Computed properties of TiReSb (P4/nmm)

TiReSb was built from TiMnSb (P4/nmm) by replacing Mn by Re.

How was it computed?
r2SCAN: meta-GGA DFT (our DFT code), gave the structure
HSE06: hybrid DFT (our DFT code), relaxed for itself
PBEsol: plane-wave DFT (our DFT code), relaxed for itself
MACE-MPA-0: machine-learned potential, relaxed for itself

Computing times, on virtual CPUs of a shared AMD EPYC server
Method | k-points | One run
r2SCAN (our DFT code) | 9×9×6 | 44 s on 1 CPU
r2SCAN (VASP) | 9×9×6 | not given
PBEsol (our DFT code) | 9×9×6 | 34 s on 1 CPU
r2SCAN+rVV10 (our DFT code) | 9×9×6 | 20 s on 1 CPU
HSE06 (our DFT code) | 7×7×5 | 51 s on 4 CPUs
MACE-MPA-0 | n/a | under 1 s on 1 CPU
PBEsol+DMFT (w2dynamics) | 10×10×6 | not given
One run is the wall time to compute the 6-atom cell from scratch, at fixed geometry with those k-points, plus any analysis of its bands, orbitals and charges, which differs between methods. DMFT's k-points and times are for primitive cells, which can have fewer atoms, and one run covers its bands and all the iterations of its loop.

HSE06 tends to make a metal's bands too wide and its moments too large, so a GGA is often nearer to measurement. The density of states is a broadened average over interpolated bands, and can be 20% or more from the value at the Fermi level itself.

What does the calculation predict?
Formation energy (eV/atom): r2SCAN gives −0.230, HSE06 gives −0.290, PBEsol gives −0.170, MACE-MPA-0 gives −0.161
Volume per atom (Å³): r2SCAN gives 19.17, HSE06 gives 18.99, PBEsol gives 18.63, MACE-MPA-0 gives 19.00
Bulk modulus (GPa): HSE06 gives 129, PBEsol gives 116, MACE-MPA-0 gives 95
Density of states at E_F (states/eV per atom): r2SCAN gives 0.44, HSE06 gives 0.27, PBEsol gives 0.56
Shear modulus (GPa): HSE06 gives 51, PBEsol gives 38, MACE-MPA-0 gives 21
Debye temperature from elasticity (K): HSE06 gives 276, PBEsol gives 240, MACE-MPA-0 gives 180
Highest phonon at Γ (cm⁻¹): r2SCAN gives 263, HSE06 gives 280, PBEsol gives 253, MACE-MPA-0 gives 224

It has no band gap in r2SCAN, and the states at the Fermi level are mainly Re d and Ti d. It has none in HSE06 either. VdW-DF2 in the program VASP disagrees on the volume per atom, giving 21.03 Å³. Dynamical mean-field theory (PBEsol+DMFT in w2dynamics; U = 3.7 eV and J = 0.57 eV on Ti d; a static U of 2 eV on Sb p) describes the paramagnet at 600 K. Such results depend on U and J, and some true Mott insulators stay metals. The paramagnet is a Fermi liquid. It has a mass enhancement of 1.1 and no large unscreened d moment.

What is known of its stability?
At 0 K, r2SCAN finds no imaginary vibration at the zone centre.

Where are the atoms?
Tetragonal, P4/nmm (No. 129, origin choice 1), with a = 4.272 Å, c = 6.303 Å
Ti 2c (1/2, 0, 0.251)
Re 2a (0, 0, 0)
Sb 2c (0, 1/2, 0.282)